Crystal record: LaPdCuGa (R3m)

This crystal was derived from LaNiCuGa (R3m) by replacing Ni by Pd.

Method
r2SCAN: meta-GGA DFT, gave the structure
HSE06: hybrid DFT, relaxed for itself

Computing times, on virtual CPUs of a shared AMD EPYC server
Method | k-points | One run
r2SCAN | 12×12×12 | 1.8 min on 1 CPU
r2SCAN+rVV10 | 12×12×12 | 48 s on 1 CPU
HSE06 | 10×10×10 | 60 s on 8 CPUs
One run is the wall time to compute the 4-atom cell from scratch, at fixed geometry with those k-points, plus any analysis of its bands, orbitals and charges, which differs between methods.

The plasma energy is the unscreened one, from the bands' slopes on the Fermi surface, which was sampled on a fine grid of its own, and not on the k-mesh. It is not the plasmon's energy, which is shifted by transitions between bands. Among metals that have been measured, Drude fits to optical data mostly come within 10% of such values for simple and noble metals. They are up to about 40% lower for transition metals and their compounds, and lower still for strongly correlated ones. The mean over directions is a root mean square, and can be far from the value in any one direction: here the values in the basal plane and along c differ by a factor of up to 2.0. The resistivity is only the part that phonons cause in a perfect, ordered crystal, by the Boltzmann equation with harmonic phonons and no thermal expansion. In tests, half of 74 compounds measured 1.1 to 2 times r2SCAN's value, or 1.2 to 2.1 times PBEsol's, in part from their defects. A quarter measured more, carbides often several times as much, and a few about a third less than was computed. The mean over directions is the inverse of the mean conductivity, and is near a polycrystal's value. HSE06 tends to make a metal's bands too wide and its moments too large, so a GGA is often nearer to measurement.

Structure
The crystal is trigonal (R3m). Its primitive cell in POSCAR format:
LaPdCuGa
1.0
-4.3436 0 0
2.1718 -3.7617 0
2.1718 1.2539 4.9617
Pd Cu Ga La
1 1 1 1
Direct
0.589 0.7945 0.3835
0.3938 0.1969 0.5907
0.0108 0.5054 0.5163
0.993 0.9965 0.9895

Properties
Formation energy (eV/atom): r2SCAN gives −0.599, HSE06 gives −0.673
Volume per atom (Å³): r2SCAN gives 20.27, HSE06 gives 20.54
Resistivity from phonons at 300 K (mean over directions), in μΩ cm: r2SCAN gives 35.5
Drude plasma energy (mean over directions), in eV: r2SCAN gives 4.92

It has no band gap in r2SCAN. It has none in HSE06 either.

Stability
At 0 K, r2SCAN finds no imaginary vibration in a supercell of 256 atoms.